Relaxed structures: Pt3Sn

In Pt3Sn, every Pt atom was replaced by Sc or Hf. Each began in the structure of Pt3Sn, and the atoms and the lattice relaxed within its symmetry.

Pt3Sn (Pm-3m), relaxed in r2SCAN (VASP):
{"group": "Pm-3m", "cell": {"a": 4.03}, "sites": [["Pt", "3c", 0, 0.5, 0.5], ["Sn", "1a", 0, 0, 0]]}

Pt3Sn (Pm-3m), relaxed in vdW-DF-cx (Quantum ESPRESSO):
{"group": "Pm-3m", "cell": {"a": 4.016}, "sites": [["Pt", "3c", 0, 0.5, 0.5], ["Sn", "1a", 0, 0, 0]]}

Pt3Sn (Pm-3m), relaxed in SCAN (VASP):
{"group": "Pm-3m", "cell": {"a": 3.982}, "sites": [["Pt", "3c", 0, 0.5, 0.5], ["Sn", "1a", 0, 0, 0]]}

Pt3Sn (Pm-3m), relaxed in HSE06 (VASP):
{"group": "Pm-3m", "cell": {"a": 4.017}, "sites": [["Pt", "3c", 0, 0.5, 0.5], ["Sn", "1a", 0, 0, 0]]}

Pt3Sn (Pm-3m), relaxed in WC (SIESTA):
{"group": "Pm-3m", "cell": {"a": 4.026}, "sites": [["Pt", "3c", 0, 0.5, 0.5], ["Sn", "1a", 0, 0, 0]]}

Sc3Sn (Pm-3m), relaxed in r2SCAN (VASP):
{"group": "Pm-3m", "cell": {"a": 4.514}, "sites": [["Sc", "3c", 0, 0.5, 0.5], ["Sn", "1a", 0, 0, 0]]}

Sc3Sn (Pm-3m), relaxed in vdW-DF-cx (Quantum ESPRESSO):
{"group": "Pm-3m", "cell": {"a": 4.455}, "sites": [["Sc", "3c", 0, 0.5, 0.5], ["Sn", "1a", 0, 0, 0]]}

Sc3Sn (Pm-3m), relaxed in SCAN (VASP):
{"group": "Pm-3m", "cell": {"a": 4.497}, "sites": [["Sc", "3c", 0, 0.5, 0.5], ["Sn", "1a", 0, 0, 0]]}

Hf3Sn (Pm-3m), relaxed in r2SCAN (VASP):
{"group": "Pm-3m", "cell": {"a": 4.41}, "sites": [["Hf", "3c", 0, 0.5, 0.5], ["Sn", "1a", 0, 0, 0]]}

Hf3Sn (Pm-3m), relaxed in vdW-DF-cx (Quantum ESPRESSO):
{"group": "Pm-3m", "cell": {"a": 4.386}, "sites": [["Hf", "3c", 0, 0.5, 0.5], ["Sn", "1a", 0, 0, 0]]}

Hf3Sn (Pm-3m), relaxed in SCAN (VASP):
{"group": "Pm-3m", "cell": {"a": 4.377}, "sites": [["Hf", "3c", 0, 0.5, 0.5], ["Sn", "1a", 0, 0, 0]]}

Hf3Sn (Pm-3m), relaxed in HSE06 (VASP):
{"group": "Pm-3m", "cell": {"a": 4.41}, "sites": [["Hf", "3c", 0, 0.5, 0.5], ["Sn", "1a", 0, 0, 0]]}

Hf3Sn (Pm-3m), relaxed in WC (SIESTA):
{"group": "Pm-3m", "cell": {"a": 4.386}, "sites": [["Hf", "3c", 0, 0.5, 0.5], ["Sn", "1a", 0, 0, 0]]}
